Crystal record: CrMo2Ir6Zn3 (Cmmm)

CrMo2Ir6Zn3 was modelled from MoRh2Zn (P4/mmm) by replacing Rh by Ir, then replacing 33.3% of the Mo by Cr in an ordered pattern.

Method
r2SCAN: meta-GGA DFT (our DFT code), gave the structure
HSE06: hybrid DFT (our DFT code), relaxed for itself
PBEsol: plane-wave DFT (our DFT code), relaxed for itself

Computing times, on virtual CPUs of a shared AMD EPYC server
Method | k-points | One run
r2SCAN (our DFT code) | 8×8×4 | 1.7 min on 1 CPU
PBEsol (our DFT code) | 8×8×4 | 67 s on 1 CPU
LAK (VASP) | 8×8×4 | not given
mBEEF (VASP) | 8×8×4 | not given
HSE06 (our DFT code) | 8×8×4 | 68 s on 8 CPUs
One run is the wall time to compute the 12-atom cell from scratch, at fixed geometry with those k-points, plus any analysis of its bands, orbitals and charges, which differs between methods.

The properties listed below are for a state with no moment on Cr. HSE06 tends to make a metal's bands too wide and its moments too large, so a GGA is often nearer to measurement. The density of states is a broadened average over interpolated bands, and can be 20% or more from the value at the Fermi level itself.

Structure
data_CrMo2Ir6Zn3
_symmetry_space_group_name_H-M 'Cmmm'
_symmetry_Int_Tables_number 65
_cell_length_a 3.948
_cell_length_b 11.849
_cell_length_c 7.147
_cell_angle_alpha 90
_cell_angle_beta 90
_cell_angle_gamma 90
loop_
_atom_site_label
_atom_site_fract_x
_atom_site_fract_y
_atom_site_fract_z
Zn1 0 0 0.5
Zn2 0 0.3313 0.5
Cr1 0 0 0
Mo1 0 0.3404 0
Ir1 0 0.5 0.2501
Ir2 0 0.1647 0.2487

Properties
Formation energy (eV/atom): r2SCAN gives −0.269, HSE06 gives −0.220, PBEsol gives −0.263
Volume per atom (Å³): r2SCAN gives 13.93, HSE06 gives 13.85, PBEsol gives 13.76
Bulk modulus (GPa): PBEsol gives 267
Density of states within 0.4 eV of E_F (states/eV per atom): r2SCAN gives 0.54, HSE06 gives 0.38, PBEsol gives 0.59
Shear modulus (GPa): PBEsol gives 134
Debye temperature from elasticity (K): PBEsol gives 400

It has no band gap in r2SCAN. It has none in HSE06 either.

Stability
At 0 K, r2SCAN finds no imaginary vibration at the zone centre. Its r2SCAN energy of mixing from MoIr2Zn and CrIr2Zn in the P4/mmm structure is +7 meV/atom.